Relaxed structures: TiPtSe4

In TiPtSe4, every Ti atom was replaced by Sn or Hf. Each began in the structure of TiPtSe4, and the atoms and the lattice relaxed within its symmetry.

SnPtSe4 (P2/m), held on the lattice of TiPtSe4, relaxed in PBE+D3(BJ) (GPAW):
{"group": "P2/m", "cell": {"a": 5.631, "b": 3.643, "c": 6.051, "beta": 91.62}, "sites": [["Pt", "1a", 0, 0, 0], ["Se", "2m", 0.2837, 0, 0.686], ["Se", "2n", 0.2606, 0.5, 0.1507], ["Sn", "1f", 0, 0.5, 0.5]]}
